Crystal record: GdNbSe4 (C2/c)

GdNbSe4 was derived from GdNbO4 (C2/c) by replacing O by Se.

Method
PBEsol: plane-wave DFT (VASP), gave the structure
SevenNet-l3i5: machine-learned potential, relaxed for itself
r2SCAN: meta-GGA DFT (VASP), at the PBEsol geometry

Computing times, on virtual CPUs of a shared Intel Xeon server
Method | k-points | One run
PBEsol (VASP) | 5×5×7 | 35 min on 16 CPUs
r2SCAN (VASP) | 5×5×7 | 54 min on 12 CPUs
MS-B86bl (VASP) | 5×5×7 | 19 min on 16 CPUs
SevenNet-l3i5 | n/a | under 1 s on 1 CPU
One run is the wall time to compute the 12-atom cell from scratch, at fixed geometry with those k-points, plus any analysis of its bands, orbitals and charges, which differs between methods.

PBEsol: Without U the 4f levels lie too near the Fermi level. r2SCAN: Without U the 4f levels lie too near the Fermi level. The density of states is a broadened average over interpolated bands, and can be 20% or more from the value at the Fermi level itself. The spins were started parallel, and another order may lie lower.

Structure
The crystal is monoclinic (C2/c). Its primitive cell in POSCAR format:
GdNbSe4
1.0
3.9798 -7.008 0.0513
3.9798 7.008 0.0513
-3.7401 0 5.1443
Se Nb Gd
8 2 2
Direct
0.8231 0.4042 0.5977
0.1769 0.5958 0.4023
0.5958 0.1769 0.9023
0.4042 0.8231 0.0977
0.792 0.7207 0.2387
0.208 0.2793 0.7613
0.2793 0.208 0.2613
0.7207 0.792 0.7387
0.4183 0.5817 0.25
0.5817 0.4183 0.75
0.8706 0.1294 0.25
0.1294 0.8706 0.75

Properties
Property | Method and value
Formation energy (eV/atom) | PBEsol gives −1.114, SevenNet-l3i5 gives −1.114
Spin moment per atom (μB) | PBEsol gives 1.16, r2SCAN gives 1.17
Volume per atom (Å³) | PBEsol gives 24.14, SevenNet-l3i5 gives 25.62
Bulk modulus (GPa) | SevenNet-l3i5 gives 57
Density of states within 0.4 eV of E_F (states/eV per atom) | PBEsol gives 0.21, r2SCAN gives 0.11

It has no band gap in PBEsol, and the states at the Fermi level are mainly Nb d and Se p.

Stability
At 0 K, SevenNet-l3i5 finds no imaginary vibration in a supercell of 24 atoms.